Monoclinic KH2OBr2Cl from first principles

This crystal was modelled from KH2OBr3 (Pc; itself made from KH2OI3 by substitution) by replacing 33.3% of the Br by Cl in an ordered pattern.

We optimised the atoms and lattice with plane-wave PBEsol in VASP, keeping the symmetry. We then ran the hybrid HSE06@PBE (GPAW) on the result. For comparison we relaxed it with the machine-learned potential MACE-MPA-0.

Computing times, on virtual CPUs of a shared server
Method | k-points | One run
PBEsol (VASP) | 7×3×3 | not given
HSE06@PBE (GPAW) | 4×2×2 | 4.5 min on 4 CPUs
MACE-MPA-0 | n/a | under 1 s on 1 CPU
One run is the wall time to compute the 14-atom cell from scratch, at fixed geometry with those k-points, plus any analysis of its bands, orbitals and charges, which differs between methods.

An atom moved by 0.8 Å as the cell relaxed, so its bonds may not be those that it was built with. In a related crystal, the harmonic-mean hole mass still moved on a denser k-mesh. The formation energy's elemental references include the Br2 molecule.

The crystal is monoclinic, Pc (No. 7), with a = 4.323 Å, b = 9.522 Å, c = 8.412 Å, β = 116.8°. Its sites are H 2a (0.853, 0.278, 0.443), 2a (0.658, 0.413, 0.340); O 2a (0.704, 0.314, 0.323); K 2a (0.026, 0.238, 0.124); Br 2a (0.300, 0.598, 0.349), 2a (0.377, 0.017, 0.482); Cl 2a (0.355, 0.201, 0.669).

At 0 K, MACE-MPA-0 finds no imaginary vibration in a supercell of 28 atoms.

Band gap (eV): PBEsol gives 2.34, HSE06@PBE gives 3.50
Formation energy (eV/atom): PBEsol gives −1.048, MACE-MPA-0 gives −1.109
Volume per atom (Å³): PBEsol gives 22.07, MACE-MPA-0 gives 26.77
Bulk modulus (GPa): MACE-MPA-0 gives 6
Harmonic-mean electron mass (m_e): PBEsol gives 1.767
Harmonic-mean hole mass (m_e): PBEsol gives 4.15

In PBEsol the gap is nearly direct; the valence edge is mainly Br p; the conduction edge is mainly Br p and Cl p.